Relaxed structures: GeSi2N4

In GeSi2N4, one Ge atom in 4 was replaced by B, Al or V. All runs used one cell of 28 atoms, in which the atoms and the lattice relaxed.

B substituting for Ge in GeSi2N4 (I-42d), 1 in 4, spin-polarized, relaxed in PBE (VASP):
{"group": "P-4", "cell": {"a": 6.506, "c": 6.571}, "sites": [["B", "1a", 0, 0, 0], ["Ge", "1d", 0.5, 0.5, 0.5], ["Ge", "2g", 0, 0.5, 0.2572], ["N", "4h", 0.0336, 0.2013, 0.858], ["N", "4h", 0.0362, 0.2709, 0.4174], ["N", "4h", 0.2266, 0.5308, 0.0921], ["N", "4h", 0.265, 0.5318, 0.6662], ["Si", "4h", 0.1126, 0.7556, 0.638], ["Si", "4h", 0.2441, 0.3687, 0.8813]]}

Al substituting for Ge in GeSi2N4 (I-42d), 1 in 4, spin-polarized, relaxed in PBE (VASP):
{"group": "P-4", "cell": {"a": 6.584, "c": 6.685}, "sites": [["Al", "1a", 0, 0, 0], ["Ge", "1d", 0.5, 0.5, 0.5], ["Ge", "2g", 0, 0.5, 0.249], ["N", "4h", 0.0353, 0.2316, 0.8397], ["N", "4h", 0.036, 0.2707, 0.41], ["N", "4h", 0.23, 0.5365, 0.0897], ["N", "4h", 0.2726, 0.5376, 0.66], ["Si", "4h", 0.1144, 0.7497, 0.6274], ["Si", "4h", 0.2469, 0.3834, 0.8738]]}

V substituting for Ge in GeSi2N4 (I-42d), 1 in 4, spin-polarized, relaxed in PBE (VASP):
{"group": "P-4", "cell": {"a": 6.595, "c": 6.7}, "sites": [["Ge", "1d", 0.5, 0.5, 0.5], ["Ge", "2g", 0, 0.5, 0.2494], ["N", "4h", 0.0354, 0.2306, 0.837], ["N", "4h", 0.0358, 0.2714, 0.4106], ["N", "4h", 0.2284, 0.5361, 0.0884], ["N", "4h", 0.2734, 0.537, 0.6606], ["Si", "4h", 0.1183, 0.749, 0.624], ["Si", "4h", 0.2505, 0.3835, 0.8741], ["V", "1a", 0, 0, 0]]}
